Relaxed structures: TaRu3

Films of TaRu3 with (111) faces were cut to different thicknesses. Each has the bulk's composition, and bare surfaces. The in-plane lattice was held at the bulk's, and all atoms relaxed.

The (111) surface of TaRu3 (Pm-3m), 4.5 Å film, relaxed in r2SCAN (VASP):
8
Lattice="5.4832 0 0 -2.7416 4.7486 0 0 0 15.2264" pbc="T T F"
Ru 0 1.57 6.571
Ru -1.382 3.964 6.571
Ru 1.382 3.964 6.571
Ta 2.742 1.583 6.658
Ta 0 3.166 8.568
Ru 1.359 0.785 8.656
Ru 4.124 0.785 8.656
Ru 2.742 3.179 8.656

The (111) surface of TaRu3 (Pm-3m), 6.7 Å film, relaxed in r2SCAN (VASP):
12
Lattice="5.4832 0 0 -2.7416 4.7486 0 0 0 17.4529" pbc="T T F"
Ru 0 1.565 6.549
Ru -1.386 3.966 6.549
Ru 1.386 3.966 6.549
Ta 2.742 1.583 6.626
Ru 1.371 0.791 8.726
Ru 4.112 0.791 8.726
Ta 0 3.166 8.726
Ru 2.742 3.166 8.726
Ta 0 0 10.827
Ru 2.742 0.018 10.904
Ru 1.386 2.366 10.904
Ru 4.097 2.366 10.904

The (111) surface of TaRu3 (Pm-3m), 8.9 Å film, relaxed in r2SCAN (VASP):
16
Lattice="5.4832 0 0 -2.7416 4.7486 0 0 0 19.6793" pbc="T T F"
Ru 0 1.575 6.538
Ru -1.377 3.961 6.538
Ru 1.377 3.961 6.538
Ta 2.742 1.583 6.636
Ru 1.376 0.795 8.692
Ru 4.107 0.795 8.692
Ta 0 3.166 8.672
Ru 2.742 3.16 8.692
Ta 0 0 11.007
Ru 2.742 0.006 10.987
Ru 1.376 2.371 10.987
Ru 4.107 2.371 10.987
Ta 2.742 1.583 13.043
Ru 0 1.591 13.142
Ru -1.364 3.953 13.142
Ru 1.364 3.953 13.142
